Relaxed structures from a DFT study of interstitial Ru in As2Se3 (C2/m)

They can include metastable forms and reference structures, such as a clean host or a free molecule. Learned potentials proposed many of the starting structures, and made any amorphous part.

A periodic cell (As40RuSe60, charge -1, net moment 1 μB), relaxed in r2SCAN+rVV10:
101
Lattice="-13.6814 0 -0.0324 -6.0329 9.333 -9.487 -6.0329 -9.333 -9.487" pbc="T T T"
Se -13.756 0 -18.723
As -16.086 -0.002 -17.619
Ru -23.853 0.011 -16.369
Se -11.917 -1.991 -16.287
Se -18.431 -0.004 -16.322
Se -11.918 2.005 -16.301
Se -15.304 -1.888 -15.817
Se -15.304 1.881 -15.815
Se -21.56 0.004 -15.745
As -10.908 -3.778 -14.908
As -17.539 -1.875 -14.879
As -17.538 1.874 -14.874
As -10.919 3.79 -14.918
As -10.803 0.002 -14.069
As -21.018 -1.756 -13.934
As -21.024 1.772 -13.931
As -14.009 -3.774 -13.595
As -13.975 0 -13.614
As -14.019 3.769 -13.608
Se -9.557 -1.826 -12.895
Se -9.564 1.833 -12.888
Se -9.446 -5.622 -12.676
Se -16.276 -3.734 -12.737
Se -16.243 -0.005 -12.73
Se -16.283 3.727 -12.745
Se -9.447 5.625 -12.67
Se -19.951 0.008 -12.533
Se -13.075 -5.647 -12.224
Se -19.943 -3.85 -12.165
Se -13.073 -1.909 -12.175
Se -13.08 1.908 -12.179
Se -19.948 3.839 -12.17
Se -13.083 5.643 -12.234
As -15.516 -1.849 -10.856
As -15.518 1.849 -10.854
As -8.694 -7.514 -10.82
As -15.638 -5.591 -10.847
As -8.578 -3.825 -10.818
As -8.58 3.818 -10.811
As -15.641 5.592 -10.841
As -8.698 7.505 -10.828
As -8.665 0.004 -10.739
Se -17.957 -5.406 -10.017
Se -17.961 5.393 -10.032
Se -17.893 -1.795 -9.9
Se -17.897 1.79 -9.898
Se -11.009 -7.497 -9.796
Se -11.073 -3.754 -9.768
Se -11.025 -0.002 -9.849
Se -11.075 3.752 -9.771
Se -11.012 7.496 -9.8
Se -7.808 -5.529 -9.218
Se -14.72 -3.724 -9.214
Se -7.816 -1.834 -9.214
Se -14.648 0.001 -9.215
Se -7.814 1.837 -9.212
Se -14.721 3.727 -9.223
Se -7.809 5.53 -9.217
Se -14.773 -7.467 -9.107
Se -14.78 7.465 -9.107
As -17.103 3.683 -8.357
As -17.091 -3.664 -8.347
As -10.214 -5.567 -8.205
As -10.197 -1.901 -8.196
As -17.003 0.007 -8.211
As -10.202 1.902 -8.193
As -10.213 5.569 -8.206
As -17.153 -7.284 -8.089
As -17.17 7.307 -8.087
Se -12.562 -5.631 -6.752
Se -5.849 -3.662 -6.803
Se -5.809 0.005 -6.806
Se -12.581 1.87 -6.751
Se -5.843 3.673 -6.801
Se -12.565 5.626 -6.757
Se -12.581 -1.867 -6.741
Se -16.298 -5.552 -6.373
Se -16.261 -1.875 -6.372
Se -16.257 1.873 -6.37
Se -9.362 3.716 -6.355
Se -16.298 5.564 -6.379
Se -9.358 -3.716 -6.349
Se -9.36 0.001 -6.305
As -4.819 -1.853 -5.434
As -11.562 -0.001 -5.35
As -4.815 1.86 -5.434
As -11.566 3.703 -5.351
As -11.56 -3.701 -5.342
As -14.883 0.001 -4.181
As -14.82 -3.739 -4.092
As -8.095 -1.832 -4.1
As -8.088 1.824 -4.094
As -14.821 3.74 -4.094
Se -10.358 -1.885 -3.237
Se -10.349 1.886 -3.233
Se -3.44 -0.002 -3.142
Se -13.864 -1.813 -2.798
Se -13.862 1.808 -2.803
Se -7.104 -0.007 -2.703
As -9.61 -0.001 -1.059
Se -11.98 0.009 -0.149

A periodic cell (As40RuSe60, charge +1, net moment 1 μB), relaxed in r2SCAN+rVV10:
101
Lattice="-13.6814 0 -0.0324 -6.0329 9.333 -9.487 -6.0329 -9.333 -9.487" pbc="T T T"
Se -13.851 0.006 -18.728
As -16.2 -0.055 -17.699
Se -11.793 -1.858 -16.309
Se -18.627 -0.01 -16.342
Se -11.796 1.878 -16.263
Se -15.442 -1.855 -15.892
Se -22.241 -0.026 -15.866
Se -15.284 1.749 -15.702
As -17.71 -1.871 -14.978
As -10.8 -3.72 -14.884
As -10.805 0.01 -14.933
As -10.805 3.734 -14.86
As -17.494 1.669 -14.754
As -20.9 -1.825 -13.667
As -20.967 1.906 -13.723
As -13.912 3.602 -13.656
As -14.028 -3.725 -13.586
As -14.034 -0.021 -13.521
Se -16.291 3.745 -13.082
Se -9.488 -5.56 -12.725
Se -16.283 -3.714 -12.675
Se -9.454 -1.855 -12.656
Se -9.5 1.858 -12.697
Se -16.29 -0.096 -12.593
Se -9.586 5.614 -12.631
Se -19.956 3.759 -12.353
Se -19.932 -3.721 -12.31
Se -19.911 0.026 -12.304
Se -13.114 5.532 -12.331
Se -13.052 -5.549 -12.226
Se -13.032 -1.904 -12.187
Se -13.048 1.788 -12.14
As -8.656 -7.501 -10.864
As -8.657 -3.643 -10.92
As -8.732 3.763 -10.881
As -15.559 5.632 -10.866
As -15.496 -5.597 -10.823
As -15.539 -1.889 -10.839
As -8.604 0.045 -10.807
As -15.551 1.847 -10.75
As -8.721 7.461 -10.84
Se -11.109 -7.405 -9.851
Se -11.032 -3.691 -9.898
Se -11.05 3.712 -9.854
Se -17.908 5.62 -9.873
Se -17.851 -5.582 -9.819
Se -17.857 -1.903 -9.819
Se -10.958 -0.067 -9.773
Se -17.908 1.861 -9.819
Se -11.069 7.496 -9.83
Se -14.66 -7.532 -9.264
Se -14.662 7.399 -9.343
Se -14.589 -3.764 -9.217
Se -7.724 -1.824 -9.243
Se -14.684 0.095 -9.232
Se -7.811 1.905 -9.194
Se -14.688 3.74 -9.163
Se -7.851 5.616 -9.221
Se -7.928 -5.603 -9.128
As -10.273 -5.567 -8.541
As -16.99 -7.533 -8.3
As -17.069 7.507 -8.312
As -16.932 -3.753 -8.193
As -17.066 0.025 -8.211
As -10.141 1.907 -8.227
As -17.003 3.773 -8.189
As -10.177 5.603 -8.229
As -10.01 -1.797 -8.133
Se -13.073 -5.38 -6.901
Se -12.59 -1.722 -6.946
Se -5.648 -3.721 -6.808
Se -5.762 0 -6.771
Se -12.617 1.89 -6.773
Se -12.653 5.586 -6.814
Se -5.802 3.765 -6.743
Se -9.35 0.007 -6.351
Se -16.253 1.889 -6.353
Se -9.384 3.763 -6.371
Se -16.217 5.598 -6.357
Se -16.189 -5.607 -6.261
Se -8.893 -3.769 -6.29
Se -16.167 -1.816 -6.342
Ru -10.726 -5.446 -6.17
As -12.343 -3.67 -5.449
As -4.726 -1.858 -5.39
As -11.619 0.022 -5.44
As -4.801 1.902 -5.383
As -11.61 3.75 -5.425
As -8.239 -2.199 -4.426
As -14.99 -3.711 -4.198
As -14.93 0.012 -4.156
As -14.935 3.765 -4.234
As -7.941 1.86 -4.081
Se -10.333 -1.956 -3.277
Se -10.235 1.881 -3.256
Se -3.492 0.039 -3.182
Se -13.96 -1.837 -2.786
Se -13.956 1.901 -2.757
Se -7.057 0.098 -2.676
As -9.378 -0.024 -1.514
Se -11.883 0.02 -0.358

A periodic cell (As40RuSe60, charge +3, net moment 1 μB), relaxed in r2SCAN+rVV10:
101
Lattice="-13.6814 0 -0.0324 -6.0329 9.333 -9.487 -6.0329 -9.333 -9.487" pbc="T T T"
Se -13.826 0.022 -18.661
As -16.143 0.137 -17.628
Se -11.824 -1.862 -16.221
Se -18.607 0.101 -16.157
Se -11.812 1.891 -16.199
Se -15.474 -1.95 -15.947
Se -15.4 1.932 -15.862
Se -22.282 0.001 -15.841
As -10.81 -3.726 -14.868
As -17.671 1.996 -14.917
As -10.808 0.032 -14.808
As -10.799 3.738 -14.824
As -17.498 -1.575 -14.615
As -20.911 -1.863 -13.681
As -14.009 0.006 -13.674
As -20.961 1.846 -13.675
As -14.104 -3.733 -13.644
As -14.127 3.726 -13.617
Se -16.353 0.017 -12.933
Se -9.47 -5.593 -12.697
Se -16.35 -3.729 -12.748
Se -9.47 -1.867 -12.702
Se -9.507 1.855 -12.72
Se -16.354 3.77 -12.638
Se -9.47 5.603 -12.645
Se -13.11 -5.607 -12.262
Se -19.905 -3.729 -12.315
Se -13.11 -1.855 -12.269
Se -19.928 -0.006 -12.304
Se -13.113 1.844 -12.265
Se -13.048 5.595 -12.34
Se -19.961 3.724 -12.22
As -8.703 -7.454 -10.85
As -8.666 -3.731 -10.866
As -8.703 -0.008 -10.851
As -15.706 5.597 -10.9
As -15.579 -5.559 -10.8
As -15.582 -1.905 -10.797
As -8.546 3.762 -10.816
As -8.555 7.449 -10.816
As -15.594 1.849 -10.709
Se -11.033 -7.485 -9.86
Se -11.025 -3.727 -9.924
Se -11.036 0.025 -9.864
Se -17.941 5.602 -9.864
Se -17.93 -5.575 -9.815
Se -17.932 -1.88 -9.814
Se -17.944 1.824 -9.804
Se -10.968 3.72 -9.703
Se -10.959 7.485 -9.703
Se -14.692 -3.727 -9.283
Se -14.703 -7.412 -9.197
Se -7.835 -5.593 -9.217
Se -7.838 -1.86 -9.217
Se -14.705 -0.047 -9.187
Se -7.794 1.847 -9.173
Se -14.76 3.579 -9.168
Se -7.938 5.602 -9.151
Se -14.756 7.619 -9.171
As -12.518 5.588 -9.116
As -10.166 -5.549 -8.275
As -10.172 -1.903 -8.28
As -17.063 -7.424 -8.182
As -17.108 -3.728 -8.176
As -17.067 -0.031 -8.177
As -17.124 3.712 -8.157
As -17.113 7.501 -8.161
As -10.108 1.734 -8.137
Ru -10.222 5.608 -8.024
Se -12.659 -5.557 -6.857
Se -12.658 -1.898 -6.852
Se -5.753 -3.728 -6.765
Se -5.782 -0.015 -6.713
Se -12.573 1.768 -6.677
Se -5.792 3.738 -6.74
Se -12.49 5.588 -6.704
Se -9.447 3.822 -6.459
Se -9.416 -3.727 -6.391
Se -9.362 -0.058 -6.374
Se -16.251 1.876 -6.352
Se -16.23 5.605 -6.416
Se -16.223 -5.584 -6.332
Se -16.223 -1.871 -6.327
As -11.679 -3.731 -5.48
As -11.632 -0.121 -5.425
As -4.768 -1.864 -5.338
As -4.779 1.846 -5.325
As -11.478 3.452 -5.144
As -14.918 -3.727 -4.159
As -14.921 0.029 -4.185
As -7.979 1.864 -4.179
As -14.879 3.737 -4.189
As -8.082 -1.859 -4.126
Se -10.315 1.861 -3.431
Se -10.311 -1.903 -3.152
Se -3.469 0.02 -3.225
Se -7.077 0.024 -2.773
Se -13.894 1.882 -2.811
Se -13.924 -1.853 -2.741
As -9.557 0.016 -1.232
Se -11.905 0.048 -0.321

A periodic cell (As40RuSe60, charge +2), relaxed in r2SCAN+rVV10:
101
Lattice="-13.6814 0 -0.0324 -6.0329 9.333 -9.487 -6.0329 -9.333 -9.487" pbc="T T T"
Se -13.841 0.011 -18.64
As -16.154 0.116 -17.586
Se -11.824 -1.86 -16.229
Se -11.809 1.888 -16.217
Se -18.609 0.058 -16.146
Se -15.482 -1.969 -15.925
Se -22.281 -0.006 -15.851
Se -15.403 1.908 -15.848
As -10.805 -3.726 -14.881
As -17.672 1.962 -14.909
As -10.802 3.744 -14.858
As -10.806 0.031 -14.832
As -17.513 -1.651 -14.617
As -14.019 -0.011 -13.654
As -20.949 1.838 -13.652
As -14.074 -3.735 -13.626
As -20.907 -1.866 -13.645
As -14.128 3.713 -13.632
Se -16.331 -0.012 -12.887
Se -9.456 -5.599 -12.691
Se -16.315 -3.731 -12.72
Se -9.462 -1.863 -12.691
Se -9.491 1.863 -12.716
Se -9.439 5.605 -12.652
Se -16.341 3.751 -12.645
Se -13.054 5.591 -12.365
Se -19.901 -3.733 -12.286
Se -19.925 -0.012 -12.273
Se -13.113 1.845 -12.259
Se -13.091 -5.616 -12.237
Se -13.09 -1.851 -12.239
Se -19.934 3.725 -12.241
As -8.67 -3.738 -10.853
As -15.682 5.594 -10.886
As -8.709 -7.471 -10.824
As -15.555 -5.579 -10.805
As -15.556 -1.898 -10.802
As -8.716 -0.001 -10.827
As -8.548 3.77 -10.816
As -8.551 7.435 -10.818
As -15.585 1.849 -10.737
Se -11.027 -3.736 -9.896
Se -17.937 5.594 -9.861
Se -11.034 -7.467 -9.843
Se -17.912 -5.588 -9.828
Se -17.911 -1.881 -9.828
Se -11.045 -0.012 -9.841
Se -17.932 1.821 -9.81
Se -10.978 3.682 -9.791
Se -10.976 7.506 -9.78
Se -14.676 -3.73 -9.257
Se -14.691 -7.428 -9.187
Se -7.831 -5.592 -9.206
Se -7.836 -1.86 -9.211
Se -14.693 -0.032 -9.181
Se -7.809 1.864 -9.153
Se -14.757 3.607 -9.194
As -12.396 5.587 -9.19
Se -14.754 7.591 -9.181
Se -7.96 5.599 -9.15
As -10.17 -5.564 -8.265
As -10.178 -1.894 -8.27
As -17.045 -7.43 -8.192
As -17.078 -3.73 -8.197
As -17.047 -0.03 -8.188
As -17.112 3.703 -8.166
As -17.105 7.498 -8.174
As -10.117 1.752 -8.096
Ru -10.244 5.6 -8.022
Se -12.651 -5.57 -6.84
Se -5.763 -3.73 -6.785
Se -12.655 -1.89 -6.836
Se -5.782 -0.018 -6.729
Se -12.586 1.809 -6.66
Se -5.792 3.734 -6.746
Se -12.438 5.582 -6.661
Se -9.413 -3.737 -6.352
Se -9.382 -0.043 -6.359
Se -16.257 1.869 -6.358
Se -9.453 3.829 -6.439
Se -16.233 5.598 -6.42
Se -16.223 -5.591 -6.342
Se -16.225 -1.877 -6.338
As -11.664 -3.73 -5.46
As -4.774 -1.872 -5.37
As -11.646 -0.092 -5.412
As -4.783 1.845 -5.347
As -11.507 3.524 -5.15
As -14.887 -3.731 -4.154
As -14.903 0.026 -4.155
As -7.987 1.864 -4.154
As -14.867 3.727 -4.16
As -8.087 -1.859 -4.134
Se -10.29 1.872 -3.378
Se -10.305 -1.883 -3.161
Se -3.451 0.009 -3.216
Se -7.071 0.006 -2.757
Se -13.881 1.877 -2.787
Se -13.895 -1.853 -2.746
As -9.552 0.012 -1.256
Se -11.898 0.041 -0.328

A periodic cell (As20RuSe30, charge +2), relaxed in r2SCAN+rVV10 with forces of up to 0.11 eV/Å left:
51
Lattice="-0.8078 0 9.4708 6.8407 -9.333 0.0162 6.8407 9.333 0.0162" pbc="T T T"
Se 5.12 -1.943 0.247
Se 11.856 -0.012 0.201
Se 5.149 1.93 0.236
Se 4.958 -5.675 0.262
Se 4.965 5.657 0.253
As 9.413 -3.714 1.201
As 2.953 -2.105 1.213
As 2.975 2.08 1.211
As 9.413 3.668 1.213
As 9.547 -0.025 1.419
Ru 1.999 -0.009 2.066
Se 7.044 -7.603 2.744
Se 7.098 -3.74 2.731
Se 7.071 3.713 2.705
Se 7.029 7.593 2.722
Se 7.246 -0.02 2.757
Se 3.396 -3.648 3.115
Se 10.345 -1.913 3.147
Se 10.32 1.911 3.143
Se 3.43 3.621 3.117
Se 4.146 -0.047 3.296
As 8.013 -5.602 4.031
As 7.967 5.585 4.003
As 8.14 1.871 4.142
As 8.176 -1.896 4.159
As 0.96 -0.002 4.315
As 4.71 1.646 5.119
As 4.742 -1.798 5.207
As 11.587 -0.001 5.407
As 4.963 -5.597 5.479
As 4.987 5.586 5.478
Se 9.522 -3.807 6.138
Se 2.541 -1.859 6.224
Se 9.321 0 6.244
Se 2.548 1.801 6.191
Se 9.502 3.794 6.16
Se 5.766 -0.044 6.556
Se 5.748 -7.53 6.816
Se 5.745 7.539 6.815
Se 5.79 -3.846 6.982
Se 5.818 3.856 6.986
As 3.108 -0.024 7.904
As 3.51 -3.827 8.101
As 10.13 -1.849 8.148
As 3.582 3.804 8.095
As 10.123 1.827 8.153
Se 0.82 0.01 8.94
Se 7.769 -1.882 9.196
Se 7.769 1.848 9.19
Se 7.773 -5.759 9.304
Se 7.771 5.738 9.28

A periodic cell (As40RuSe60, charge +2), relaxed in r2SCAN+rVV10:
101
Lattice="-13.6814 0 -0.0324 -6.0329 9.333 -9.487 -6.0329 -9.333 -9.487" pbc="T T T"
Se -13.804 0.014 -18.739
As -16.142 0.009 -17.621
Ru -23.748 0.02 -16.84
Se -18.495 0.012 -16.256
Se -11.865 -1.734 -16.202
Se -11.836 1.784 -16.172
Se -15.356 -1.871 -15.74
Se -15.362 1.904 -15.744
Se -21.6 -0.008 -15.638
As -10.86 -3.711 -14.892
As -10.778 3.763 -14.858
As -17.583 -1.867 -14.84
As -17.594 1.904 -14.836
As -11.046 0.038 -14.557
As -21.012 1.684 -13.821
As -20.946 -1.876 -13.674
As -14.085 -3.707 -13.573
As -14.143 0.014 -13.59
As -14.093 3.743 -13.57
Se -9.46 -5.56 -12.698
Se -9.484 -1.856 -12.661
Se -9.487 1.826 -12.726
Se -9.424 5.604 -12.731
Se -16.318 -3.749 -12.643
Se -16.365 0.025 -12.619
Se -16.322 3.789 -12.636
Se -19.927 -0.043 -12.364
Se -13.112 -5.607 -12.17
Se -13.135 -1.848 -12.178
Se -13.126 1.882 -12.194
Se -13.122 5.637 -12.162
Se -19.91 -3.833 -12.076
Se -19.87 3.942 -12.029
As -8.711 -7.46 -10.78
As -15.413 -5.535 -10.839
As -8.629 -3.744 -10.781
As -15.538 -1.836 -10.803
As -8.697 -0.007 -10.832
As -15.541 1.857 -10.802
As -8.519 3.777 -10.806
As -15.429 5.557 -10.829
As -8.717 7.503 -10.809
Se -11.043 -3.733 -9.757
Se -17.915 -1.907 -9.811
Se -11.011 0.021 -9.85
Se -17.912 1.915 -9.837
Se -11.045 3.764 -9.751
Se -11.041 7.516 -9.757
Se -11.034 -7.488 -9.738
Se -17.868 -5.735 -9.714
Se -17.885 5.785 -9.735
Se -14.528 -7.417 -9.199
Se -7.833 -5.603 -9.166
Se -14.651 -3.69 -9.19
Se -7.808 -1.873 -9.175
Se -14.683 0.019 -9.171
Se -7.793 1.915 -9.204
Se -14.675 3.727 -9.17
Se -7.845 5.637 -9.178
Se -14.559 7.457 -9.173
As -17.063 3.68 -8.251
As -16.693 -7.259 -8.226
As -10.186 -5.554 -8.169
As -17.039 -3.656 -8.241
As -10.148 -1.865 -8.203
As -10.145 1.937 -8.236
As -10.201 5.577 -8.205
As -16.727 7.285 -8.222
As -17.022 0.012 -8.146
Se -12.617 -1.822 -6.786
Se -12.611 1.866 -6.794
Se -5.809 3.771 -6.756
Se -12.617 -5.605 -6.749
Se -5.763 -3.74 -6.729
Se -5.788 0.011 -6.715
Se -12.621 5.635 -6.738
Se -16.198 -5.662 -6.365
Se -16.238 -1.851 -6.388
Se -16.256 1.903 -6.395
Se -16.258 5.687 -6.36
Se -9.405 -3.705 -6.322
Se -9.352 0.012 -6.259
Se -9.401 3.742 -6.317
As -11.656 -3.694 -5.427
As -11.612 0.03 -5.4
As -4.791 1.891 -5.366
As -11.652 3.735 -5.427
As -4.757 -1.847 -5.336
As -8.077 -1.808 -4.151
As -8.08 1.833 -4.156
As -14.885 0.038 -4.136
As -14.756 -3.721 -4.029
As -14.813 3.76 -4.04
Se -10.293 -1.832 -3.153
Se -3.465 0.029 -3.222
Se -10.294 1.866 -3.156
Se -7.044 0.012 -2.814
Se -13.901 -1.766 -2.735
Se -13.897 1.864 -2.73
As -9.661 0.014 -1.444
Se -11.982 0.025 -0.476

A periodic cell (As20RuSe30, charge +2), relaxed in r2SCAN+rVV10 with forces of up to 0.10 eV/Å left:
51
Lattice="-0.8078 0 9.4708 6.8407 -9.333 0.0162 6.8407 9.333 0.0162" pbc="T T T"
Ru 6.839 -3.733 0.03
Se 5.036 -5.482 0.227
Se 5.033 -1.986 0.228
Se 11.866 0.034 0.3
Se 5.026 1.833 0.283
Se 5.139 5.599 0.267
As 9.739 -3.735 1.343
As 2.7 1.764 1.349
As 2.657 -1.935 1.383
As 9.543 0.105 1.366
As 9.505 3.808 1.404
Se 6.993 -3.733 2.533
Se 7.076 -7.499 2.669
Se 7.079 0.031 2.67
Se 7.145 3.742 2.744
Se 7.145 7.457 2.741
Se 3.475 -3.732 3.165
Se 3.451 0.003 3.16
Se 10.296 1.865 3.179
Se 10.292 -1.849 3.334
Se 3.451 3.712 3.312
As 7.996 -5.611 3.973
As 7.996 -1.856 3.975
As 1.204 0.003 4.081
As 8.045 1.863 4.095
As 8.133 5.599 4.212
As 4.734 5.603 5.287
As 11.665 0.005 5.421
As 4.827 1.861 5.406
As 4.882 -5.609 5.538
As 4.883 -1.858 5.539
Se 2.586 -1.85 6.178
Se 9.426 3.717 6.194
Se 9.396 -3.735 6.339
Se 9.419 0.009 6.346
Se 2.581 1.856 6.328
Se 5.804 -7.499 6.834
Se 5.804 0.032 6.836
Se 5.722 3.741 6.766
Se 5.724 7.458 6.763
Se 5.875 -3.733 6.986
As 3.129 -3.734 8.147
As 10.217 -1.939 8.115
As 3.34 0.103 8.143
As 3.382 3.802 8.099
As 10.179 1.759 8.158
Se 1.013 0.035 9.204
Se 7.858 1.826 9.22
Se 7.738 5.598 9.231
Se 7.838 -5.48 9.281
Se 7.836 -1.981 9.284

A periodic cell (As40RuSe60, charge +4), relaxed in r2SCAN+rVV10:
101
Lattice="-13.6814 0 -0.0324 -6.0329 9.333 -9.487 -6.0329 -9.333 -9.487" pbc="T T T"
Se -13.818 0.027 -18.657
As -16.132 0.148 -17.637
Se -11.824 -1.859 -16.227
Se -18.597 0.125 -16.167
Se -11.813 1.894 -16.203
Se -15.48 -1.933 -15.955
Se -15.413 1.951 -15.878
Se -22.285 0.008 -15.833
As -10.82 -3.721 -14.87
As -17.682 2.021 -14.928
As -10.811 0.039 -14.805
As -10.806 3.738 -14.82
As -17.496 -1.545 -14.603
As -14.134 -3.728 -13.652
As -20.918 -1.86 -13.679
As -14.012 0.01 -13.675
As -20.964 1.854 -13.668
As -14.11 3.732 -13.589
Se -16.359 0.035 -12.937
Se -16.375 -3.727 -12.764
Se -9.472 -5.589 -12.688
Se -9.475 -1.862 -12.692
Se -9.511 1.853 -12.722
Se -16.341 3.781 -12.623
Se -9.483 5.606 -12.627
Se -13.124 -5.591 -12.272
Se -19.916 -3.724 -12.308
Se -13.126 -1.86 -12.279
Se -19.935 -0.003 -12.299
Se -13.112 1.842 -12.252
Se -13.027 5.598 -12.318
Se -19.974 3.732 -12.195
As -8.699 -7.45 -10.858
As -8.665 -3.726 -10.873
As -8.7 -0.004 -10.854
As -15.711 5.598 -10.89
As -15.601 -5.549 -10.784
As -15.602 -1.902 -10.784
As -8.558 3.768 -10.807
As -8.563 7.454 -10.808
As -15.595 1.849 -10.693
Se -11.039 -7.499 -9.869
Se -11.038 -3.724 -9.942
Se -11.042 0.047 -9.866
Se -17.941 5.604 -9.852
Se -17.948 -5.57 -9.799
Se -17.949 -1.877 -9.795
Se -17.947 1.827 -9.789
Se -10.967 3.739 -9.652
Se -10.959 7.47 -9.651
Se -14.7 -3.723 -9.284
Se -14.706 -7.388 -9.198
Se -7.84 -5.588 -9.222
Se -7.841 -1.856 -9.22
Se -14.705 -0.064 -9.196
Se -7.789 1.85 -9.171
Se -14.753 3.564 -9.15
As -12.567 5.594 -9.078
Se -7.942 5.608 -9.148
Se -14.749 7.645 -9.146
As -10.175 -5.54 -8.297
As -10.178 -1.907 -8.297
As -17.075 -7.418 -8.171
As -17.121 -3.726 -8.154
As -17.078 -0.03 -8.168
As -10.099 1.734 -8.142
As -17.123 3.714 -8.145
As -17.117 7.506 -8.148
Ru -10.215 5.603 -8
Se -12.672 -5.548 -6.883
Se -12.67 -1.902 -6.878
Se -5.755 -3.725 -6.767
Se -5.776 -0.011 -6.719
Se -12.561 1.75 -6.676
Se -5.79 3.743 -6.745
Se -12.504 5.601 -6.705
Se -9.443 3.813 -6.461
Se -9.438 -3.725 -6.424
Se -9.377 -0.071 -6.386
Se -16.233 5.61 -6.404
Se -16.23 -5.579 -6.325
Se -16.23 -1.871 -6.318
Se -16.252 1.878 -6.342
As -11.703 -3.728 -5.502
As -11.645 -0.142 -5.433
As -4.774 -1.859 -5.333
As -4.782 1.849 -5.322
As -11.461 3.427 -5.117
As -14.925 0.029 -4.181
As -7.974 1.866 -4.176
As -14.884 3.743 -4.192
As -14.925 -3.721 -4.131
As -8.068 -1.857 -4.096
Se -10.32 1.849 -3.441
Se -3.472 0.031 -3.23
Se -10.301 -1.907 -3.136
Se -7.069 0.033 -2.759
Se -13.9 1.889 -2.81
Se -13.934 -1.849 -2.713
As -9.556 0.022 -1.211
Se -11.906 0.052 -0.31

A periodic cell (As20RuSe30, charge +4), relaxed in r2SCAN+rVV10 with forces of up to 0.15 eV/Å left:
51
Lattice="-0.8078 0 9.4708 6.8407 -9.333 0.0162 6.8407 9.333 0.0162" pbc="T T T"
Se 5.006 -5.464 0.296
Se 4.971 -1.876 0.267
Se 11.927 0.062 0.33
Se 5.001 1.722 0.32
Se 5.071 5.566 0.327
As 9.705 -3.984 1.194
As 9.717 0.22 1.202
As 2.632 -1.868 1.323
As 2.609 1.757 1.27
As 9.435 3.836 1.28
Ru 8.552 -1.909 1.773
Se 6.993 -7.457 2.585
Se 7.024 3.726 2.612
Se 7.015 7.469 2.679
Se 7.056 -3.5 2.961
Se 7.088 -0.225 3.002
Se 10.229 1.724 3.098
Se 3.353 3.869 3.078
Se 3.367 -3.774 3.179
Se 3.347 0.063 3.184
Se 10.27 -1.88 3.531
As 7.931 -5.599 3.953
As 1.088 0.021 4.012
As 7.985 1.898 3.992
As 7.96 5.602 4.047
As 8.248 -1.758 4.759
As 4.657 -1.875 5.307
As 4.866 -5.597 5.426
As 4.904 1.861 5.442
As 11.716 -0.003 5.476
As 4.934 5.566 5.495
Se 2.461 -1.855 6.238
Se 2.652 1.944 6.272
Se 9.462 3.664 6.272
Se 9.503 -3.771 6.407
Se 9.446 0.019 6.41
Se 5.731 -3.68 6.723
Se 5.749 -0.074 6.722
Se 5.817 -7.455 6.867
Se 5.865 3.682 6.902
Se 5.787 7.467 6.862
As 3.306 -3.68 8.122
As 10.096 -1.904 8.076
As 3.311 -0.051 8.142
As 10.314 2.036 8.222
As 3.463 3.56 8.177
Se 7.691 -1.823 8.784
Se 7.857 -5.545 9.142
Se 0.953 -0.012 9.162
Se 7.841 1.802 9.185
Se 7.785 5.612 9.189

A periodic cell (As20RuSe30), relaxed in r2SCAN+rVV10:
51
Lattice="-0.8078 0 9.4708 6.8407 -9.333 0.0162 6.8407 9.333 0.0162" pbc="T T T"
Se 5.057 5.602 0.233
Se 11.818 0.041 0.338
Se 4.975 1.828 0.321
Se 4.951 -5.587 0.367
Se 4.939 -1.877 0.37
As 9.497 -3.715 1.043
As 9.489 0.003 1.223
As 2.65 1.869 1.222
As 2.657 -1.904 1.278
As 9.52 3.767 1.305
Se 6.984 3.898 2.742
Se 7.053 -7.328 2.841
Se 7.166 -3.732 2.812
Se 7.053 -0.135 2.844
Se 6.972 7.279 2.756
Se 3.478 -3.733 3.096
Se 10.411 -1.787 3.214
Se 3.267 -0.029 3.188
Se 10.122 1.891 3.202
Se 3.568 3.625 3.216
Ru 5.044 5.578 3.197
As 1.06 0.078 4.085
As 7.909 1.804 4.101
As 8.142 5.596 4.136
As 8.163 -5.511 4.197
As 8.16 -1.946 4.187
As 4.863 -5.527 5.438
As 4.859 -1.929 5.444
As 11.724 0.135 5.442
As 4.849 1.722 5.41
As 5.204 5.577 5.496
Se 9.676 -3.739 6.224
Se 2.583 -1.893 6.288
Se 9.444 0.046 6.296
Se 2.577 1.82 6.29
Se 9.428 3.754 6.307
Se 5.78 -7.305 6.822
Se 5.807 -3.729 6.821
Se 5.767 -0.149 6.832
Se 5.857 3.348 6.809
Se 5.867 7.867 6.867
As 3.437 3.684 8.031
As 3.242 -3.731 8.121
As 10.311 -1.804 8.052
As 3.326 -0.021 8.195
As 10.173 1.896 8.196
Se 7.88 -5.577 9.037
Se 7.872 -1.882 9.04
Se 0.959 0.032 9.148
Se 7.79 5.594 9.097
Se 7.811 1.836 9.15

A periodic cell (As20RuSe30), relaxed in r2SCAN+rVV10 with forces of up to 0.18 eV/Å left:
51
Lattice="-0.8078 0 9.4708 6.8407 -9.333 0.0162 6.8407 9.333 0.0162" pbc="T T T"
Se 5.009 -1.966 0.296
Se 5.03 1.796 0.33
Se 4.841 -5.672 0.392
Se 11.748 -0.024 0.357
Se 5.012 5.554 0.381
As 9.448 -3.748 1.136
As 2.655 1.806 1.202
As 9.355 -0.019 1.273
As 2.645 -1.888 1.364
As 9.468 3.682 1.368
Se 7.037 -7.468 2.744
Se 6.983 -3.801 2.734
Se 6.969 -0.067 2.76
Se 7.145 7.445 2.781
Se 10.169 -1.886 2.997
Se 3.366 3.72 3.005
Se 10.179 1.766 3.147
Se 6.868 3.698 3.121
Se 3.45 -3.821 3.162
Se 3.457 0.021 3.21
As 8.013 -1.951 4.018
As 7.99 -5.599 4.076
As 1.228 0.027 4.077
As 8.025 1.698 4.208
As 8.144 5.546 4.241
Ru 5.006 4.202 4.685
As 5.048 6.491 5.07
As 4.874 -1.922 5.45
As 4.831 -5.635 5.457
As 4.84 1.857 5.544
As 11.964 0.087 5.691
Se 9.907 -3.923 6.002
Se 9.375 3.654 6.225
Se 2.594 -1.902 6.277
Se 9.615 -0.082 6.268
Se 2.585 1.833 6.392
Se 5.764 -3.81 6.804
Se 5.805 -0.218 6.874
Se 5.983 3.521 6.908
Se 5.823 -7.307 7.004
Se 6.021 7.663 7.104
As 3.245 -3.692 8.187
As 10.289 -1.874 8.241
As 3.368 -0.051 8.165
As 10.06 1.828 8.182
As 3.542 3.687 8.161
Se 7.873 -1.918 8.972
Se 7.888 -5.647 9.062
Se 7.752 1.814 9.124
Se 0.997 -0.054 9.152
Se 7.787 5.618 9.216
